Relaxed structures: LuOI

Biaxial strain was applied to LuOI in the (001) plane. Positive strain is tensile. The atoms and the rest of the lattice relaxed, so that the only stress is the imposed one.

LuOI (P4/nmm), relaxed in PBE+D3(BJ) (VASP):
{"group": "P4/nmm", "origin": 2, "cell": {"a": 3.855, "c": 9.08}, "sites": [["I", "2c", 0.25, 0.25, 0.8259], ["Lu", "2c", 0.25, 0.25, 0.3809], ["O", "2b", 0.25, 0.75, 0.5]]}

LuOI (P4/nmm), -2% biaxial strain in the (001) plane, relaxed in PBE+D3(BJ) (VASP):
{"group": "P4/nmm", "origin": 2, "cell": {"a": 3.778, "c": 9.203}, "sites": [["I", "2c", 0.25, 0.25, 0.8264], ["Lu", "2c", 0.25, 0.25, 0.3791], ["O", "2b", 0.25, 0.75, 0.5]]}

LuOI (P4/nmm), -1% biaxial strain in the (001) plane, relaxed in PBE+D3(BJ) (VASP):
{"group": "P4/nmm", "origin": 2, "cell": {"a": 3.816, "c": 9.143}, "sites": [["I", "2c", 0.25, 0.25, 0.8261], ["Lu", "2c", 0.25, 0.25, 0.38], ["O", "2b", 0.25, 0.75, 0.5]]}

LuOI (P4/nmm), +1% biaxial strain in the (001) plane, relaxed in PBE+D3(BJ) (VASP):
{"group": "P4/nmm", "origin": 2, "cell": {"a": 3.894, "c": 9.012}, "sites": [["I", "2c", 0.25, 0.25, 0.8258], ["Lu", "2c", 0.25, 0.25, 0.3819], ["O", "2b", 0.25, 0.75, 0.5]]}

LuOI (P4/nmm), +2% biaxial strain in the (001) plane, relaxed in PBE+D3(BJ) (VASP):
{"group": "P4/nmm", "origin": 2, "cell": {"a": 3.932, "c": 8.944}, "sites": [["I", "2c", 0.25, 0.25, 0.8258], ["Lu", "2c", 0.25, 0.25, 0.3829], ["O", "2b", 0.25, 0.75, 0.5]]}

LuOI (P4/nmm), +2% biaxial strain in the (001) plane, other dimensions held, relaxed in PBE+D3(BJ) (VASP):
{"group": "P4/nmm", "origin": 2, "cell": {"a": 3.932, "c": 9.08}, "sites": [["I", "2c", 0.25, 0.25, 0.8223], ["Lu", "2c", 0.25, 0.25, 0.3845], ["O", "2b", 0.25, 0.75, 0.5]]}
